Relaxed structures: CaScZn4

In CaScZn4, one Sc atom in 4 was replaced by Zr, Lu or Hf. All runs used one cell of 24 atoms, in which the atoms and the lattice relaxed.

CaScZn4 (F-43m), relaxed in PBEsol (our DFT code):
{"group": "F-43m", "cell": {"a": 7.484}, "sites": [["Ca", "4a", 0, 0, 0], ["Sc", "4c", 0.25, 0.25, 0.25], ["Zn", "16e", 0.124, 0.124, 0.624]]}

CaScZn4 (F-43m), relaxed in rMS-RPBEl (VASP):
{"group": "F-43m", "cell": {"a": 7.657}, "sites": [["Ca", "4a", 0, 0, 0], ["Sc", "4c", 0.25, 0.25, 0.25], ["Zn", "16e", 0.1246, 0.1246, 0.6246]]}

CaScZn4 (F-43m), relaxed in r2SCAN+D3(BJ)+SOC (our DFT code):
{"group": "F-43m", "cell": {"a": 7.479}, "sites": [["Ca", "4a", 0, 0, 0], ["Sc", "4c", 0.25, 0.25, 0.25], ["Zn", "16e", 0.1241, 0.1241, 0.6241]]}

CaScZn4 (F-43m), relaxed in HSE06 (our DFT code):
{"group": "F-43m", "cell": {"a": 7.645}, "sites": [["Ca", "4a", 0, 0, 0], ["Sc", "4c", 0.25, 0.25, 0.25], ["Zn", "16e", 0.124, 0.124, 0.624]]}

Zr substituting for Sc in CaScZn4 (F-43m), 1 in 4, relaxed in r2SCAN (our DFT code):
{"group": "P-43m", "cell": {"a": 7.536}, "sites": [["Ca", "4e", 0.251, 0.251, 0.749], ["Sc", "3c", 0, 0.5, 0.5], ["Zn", "4e", 0.3734, 0.3734, 0.3734], ["Zn", "12i", 0.125, 0.125, 0.3719], ["Zr", "1a", 0, 0, 0]]}

Zr substituting for Sc in CaScZn4 (F-43m), 1 in 4, relaxed in PBEsol (our DFT code):
{"group": "P-43m", "cell": {"a": 7.479}, "sites": [["Ca", "4e", 0.2508, 0.2508, 0.7492], ["Sc", "3c", 0, 0.5, 0.5], ["Zn", "4e", 0.3734, 0.3734, 0.3734], ["Zn", "12i", 0.125, 0.125, 0.3722], ["Zr", "1a", 0, 0, 0]]}

Zr substituting for Sc in CaScZn4 (F-43m), 1 in 4, relaxed in rMS-RPBEl (VASP):
{"group": "P-43m", "cell": {"a": 7.633}, "sites": [["Ca", "4e", 0.2508, 0.2508, 0.7492], ["Sc", "3c", 0, 0.5, 0.5], ["Zn", "4e", 0.3744, 0.3744, 0.3744], ["Zn", "12i", 0.1248, 0.1248, 0.3685], ["Zr", "1a", 0, 0, 0]]}

Zr substituting for Sc in CaScZn4 (F-43m), 1 in 4, relaxed in r2SCAN+D3(BJ)+SOC (our DFT code):
{"group": "P-43m", "cell": {"a": 7.474}, "sites": [["Ca", "4e", 0.2509, 0.2509, 0.7491], ["Sc", "3c", 0, 0.5, 0.5], ["Zn", "4e", 0.3736, 0.3736, 0.3736], ["Zn", "12i", 0.1251, 0.1251, 0.3723], ["Zr", "1a", 0, 0, 0]]}

Zr substituting for Sc in CaScZn4 (F-43m), 1 in 4, relaxed in HSE06 (our DFT code):
{"group": "P-43m", "cell": {"a": 7.637}, "sites": [["Ca", "4e", 0.251, 0.251, 0.749], ["Sc", "3c", 0, 0.5, 0.5], ["Zn", "4e", 0.3733, 0.3733, 0.3733], ["Zn", "12i", 0.1246, 0.1246, 0.371], ["Zr", "1a", 0, 0, 0]]}

Lu substituting for Sc in CaScZn4 (F-43m), 1 in 4, relaxed in r2SCAN (our DFT code):
{"group": "P-43m", "cell": {"a": 7.564}, "sites": [["Ca", "4e", 0.2515, 0.2515, 0.7485], ["Lu", "1a", 0, 0, 0], ["Sc", "3c", 0, 0.5, 0.5], ["Zn", "4e", 0.374, 0.374, 0.374], ["Zn", "12i", 0.1267, 0.1267, 0.3756]]}

Lu substituting for Sc in CaScZn4 (F-43m), 1 in 4, relaxed in PBEsol (our DFT code):
{"group": "P-43m", "cell": {"a": 7.508}, "sites": [["Ca", "4e", 0.2514, 0.2514, 0.7486], ["Lu", "1a", 0, 0, 0], ["Sc", "3c", 0, 0.5, 0.5], ["Zn", "4e", 0.374, 0.374, 0.374], ["Zn", "12i", 0.1267, 0.1267, 0.3757]]}

Lu substituting for Sc in CaScZn4 (F-43m), 1 in 4, relaxed in rMS-RPBEl (VASP):
{"group": "P-43m", "cell": {"a": 7.67}, "sites": [["Ca", "4e", 0.2511, 0.2511, 0.7489], ["Lu", "1a", 0, 0, 0], ["Sc", "3c", 0, 0.5, 0.5], ["Zn", "4e", 0.3746, 0.3746, 0.3746], ["Zn", "12i", 0.1254, 0.1254, 0.3748]]}

Lu substituting for Sc in CaScZn4 (F-43m), 1 in 4, relaxed in r2SCAN+D3(BJ)+SOC (our DFT code):
{"group": "P-43m", "cell": {"a": 7.501}, "sites": [["Ca", "4e", 0.2513, 0.2513, 0.7487], ["Lu", "1a", 0, 0, 0], ["Sc", "3c", 0, 0.5, 0.5], ["Zn", "4e", 0.3741, 0.3741, 0.3741], ["Zn", "12i", 0.1266, 0.1266, 0.3756]]}

Lu substituting for Sc in CaScZn4 (F-43m), 1 in 4, relaxed in HSE06 (our DFT code):
{"group": "P-43m", "cell": {"a": 7.675}, "sites": [["Ca", "4e", 0.2516, 0.2516, 0.7484], ["Lu", "1a", 0, 0, 0], ["Sc", "3c", 0, 0.5, 0.5], ["Zn", "4e", 0.374, 0.374, 0.374], ["Zn", "12i", 0.127, 0.127, 0.376]]}

Hf substituting for Sc in CaScZn4 (F-43m), 1 in 4, relaxed in r2SCAN (our DFT code):
{"group": "P-43m", "cell": {"a": 7.526}, "sites": [["Ca", "4e", 0.2513, 0.2513, 0.7487], ["Hf", "1a", 0, 0, 0], ["Sc", "3c", 0, 0.5, 0.5], ["Zn", "4e", 0.373, 0.373, 0.373], ["Zn", "12i", 0.1243, 0.1243, 0.371]]}

Hf substituting for Sc in CaScZn4 (F-43m), 1 in 4, relaxed in PBEsol (our DFT code):
{"group": "P-43m", "cell": {"a": 7.472}, "sites": [["Ca", "4e", 0.2511, 0.2511, 0.7489], ["Hf", "1a", 0, 0, 0], ["Sc", "3c", 0, 0.5, 0.5], ["Zn", "4e", 0.3732, 0.3732, 0.3732], ["Zn", "12i", 0.1245, 0.1245, 0.3715]]}

Hf substituting for Sc in CaScZn4 (F-43m), 1 in 4, relaxed in rMS-RPBEl (VASP):
{"group": "P-43m", "cell": {"a": 7.627}, "sites": [["Ca", "4e", 0.25, 0.25, 0.75], ["Hf", "1a", 0, 0, 0], ["Sc", "3c", 0, 0.5, 0.5], ["Zn", "4e", 0.3743, 0.3743, 0.3743], ["Zn", "12i", 0.1249, 0.1249, 0.3733]]}

Hf substituting for Sc in CaScZn4 (F-43m), 1 in 4, relaxed in r2SCAN+D3(BJ)+SOC (our DFT code):
{"group": "P-43m", "cell": {"a": 7.465}, "sites": [["Ca", "4e", 0.2513, 0.2513, 0.7487], ["Hf", "1a", 0, 0, 0], ["Sc", "3c", 0, 0.5, 0.5], ["Zn", "4e", 0.3732, 0.3732, 0.3732], ["Zn", "12i", 0.1244, 0.1244, 0.3713]]}

Hf substituting for Sc in CaScZn4 (F-43m), 1 in 4, relaxed in HSE06 (our DFT code):
{"group": "P-43m", "cell": {"a": 7.63}, "sites": [["Ca", "4e", 0.2513, 0.2513, 0.7487], ["Hf", "1a", 0, 0, 0], ["Sc", "3c", 0, 0.5, 0.5], ["Zn", "4e", 0.3729, 0.3729, 0.3729], ["Zn", "12i", 0.124, 0.124, 0.3705]]}
